HfTi2N (Cmc21)

HfTi2N was built from HfZr2N (Cmc21) by replacing Zr by Ti.

Structure relaxed by r2SCAN in the program VASP. Relaxed separately: PBEsol (VASP), the machine-learned potential SevenNet-0 and BEEF-vdW (VASP).

Computing times, on virtual CPUs of a shared Intel Xeon server
Method | k-points | One run
r2SCAN (VASP) | 11×7×11 | not given
r2SCAN (GPAW) | 11×7×11 | 22 min on 8 CPUs
PBEsol (VASP) | 11×7×11 | not given
BEEF-vdW (VASP) | 11×7×11 | not given
SevenNet-0 | n/a | under 1 s on 1 CPU
One run is the wall time to compute the 8-atom cell from scratch, at fixed geometry with those k-points, plus any analysis of its bands, orbitals and charges, which differs between methods.

BEEF-vdW is a GGA with nonlocal correlation for dispersion forces, fitted with surface chemistry in mind. The density of states is a broadened average over interpolated bands, and can be 20% or more from the value at the Fermi level itself.

The crystal is orthorhombic (Cmc21). Its primitive cell in extended XYZ format, in Å:
8
Lattice="0 -3.1247 0 -4.9451 0 0 0 -1.5623 -7.6924" pbc="T T T"
N -1.188 -1.562 -2.622
N -3.66 -3.125 -5.07
Ti -4.76 -1.562 -4.213
Ti -2.287 -3.125 -3.479
Ti -2.511 -1.562 -0.999
Ti -0.039 -3.125 -6.693
Hf -2.482 -1.562 -6.114
Hf -0.009 -3.125 -1.578

Formation energy (eV/atom): r2SCAN gives −1.060, PBEsol gives −1.045, SevenNet-0 gives −1.035, BEEF-vdW gives −0.883
Volume per atom (Å³): r2SCAN gives 14.86, PBEsol gives 14.51, SevenNet-0 gives 15.13, BEEF-vdW gives 15.00
Bulk modulus (GPa): SevenNet-0 gives 125
Density of states within 0.4 eV of E_F (states/eV per atom): r2SCAN gives 0.67, PBEsol gives 0.79, BEEF-vdW gives 0.80

It has no band gap in r2SCAN, and the states at the Fermi level are mainly Ti d and Hf d.

At 0 K, SevenNet-0 finds no imaginary vibration in a supercell of 64 atoms.